Relaxed structures: CuSbS2

In CuSbS2, one S atom in 16 (3-fold site) was replaced by P or Se. All runs used one cell of 32 atoms, in which the atoms and the lattice relaxed.

P substituting for S (3-fold site) in CuSbS2 (Pnma), 1 in 16, spin-polarized, relaxed in PBEsol (VASP):
32
Lattice="-6.0252 3.756 -0.0025 6.0252 3.756 0.0025 -0.0058 -3.756 -14.1284" pbc="T T T"
Sb -1.351 -0.998 -13.351
Sb -1.351 2.876 -13.351
S -3.768 -0.93 -12.758
S 2.258 -0.948 -12.756
Cu -4.487 0.939 -11.691
Cu 1.48 0.939 -11.725
S -0.762 0.939 -11.616
S 5.306 0.939 -11.627
S -3.729 0.939 -9.564
S 2.278 0.939 -9.59
Cu -1.468 0.939 -9.489
Cu 4.531 0.939 -9.503
S -0.746 -0.946 -8.421
S -0.746 2.824 -8.421
Sb 1.678 -0.935 -7.898
Sb 1.678 2.813 -7.898
Sb -1.688 0.939 -6.229
Sb -1.675 4.695 -6.248
S 0.738 0.939 -5.707
S 0.747 4.695 -5.707
Cu -4.544 2.821 -4.639
S -2.287 2.813 -4.552
Cu 1.481 2.813 -4.636
S 3.738 2.821 -4.55
S -5.294 2.797 -2.51
S 0.731 2.837 -2.507
Cu -1.532 2.768 -2.408
Cu 4.493 2.866 -2.406
S -2.281 4.695 -1.418
P 3.814 4.695 -1.257
Sb 1.323 0.939 -0.88
Sb 1.342 4.695 -0.741

Se substituting for S (3-fold site) in CuSbS2 (Pnma), 1 in 16, relaxed in PBEsol (VASP):
32
Lattice="-6.0283 3.783 0.007 6.0283 3.783 -0.007 0.0164 -3.783 -14.1638" pbc="T T T"
Sb -1.33 -0.941 -13.297
Sb -1.33 2.833 -13.297
S 2.265 -0.95 -12.792
S -3.763 -0.941 -12.785
Cu -4.496 0.946 -11.722
Cu 1.523 0.946 -11.74
S -0.736 0.946 -11.611
S 5.298 0.946 -11.646
S -3.751 0.946 -9.579
S 2.278 0.946 -9.595
Cu -1.494 0.946 -9.483
Cu 4.537 0.946 -9.513
S -0.748 -0.948 -8.435
S -0.748 2.839 -8.435
Sb 1.679 -0.945 -7.917
Sb 1.679 2.836 -7.917
Sb -1.669 4.729 -6.28
Sb -1.659 0.946 -6.249
S 0.758 0.946 -5.713
S 0.754 4.729 -5.732
Cu -4.536 2.83 -4.657
Cu 1.492 2.844 -4.664
S 3.751 2.824 -4.601
S -2.277 2.85 -4.594
Cu 4.555 2.707 -2.513
S -5.26 2.823 -2.507
S 0.768 2.851 -2.514
Cu -1.474 2.967 -2.506
Se 3.824 4.729 -1.371
S -2.255 4.729 -1.315
Sb 1.339 0.946 -0.831
Sb 1.287 4.729 -0.806
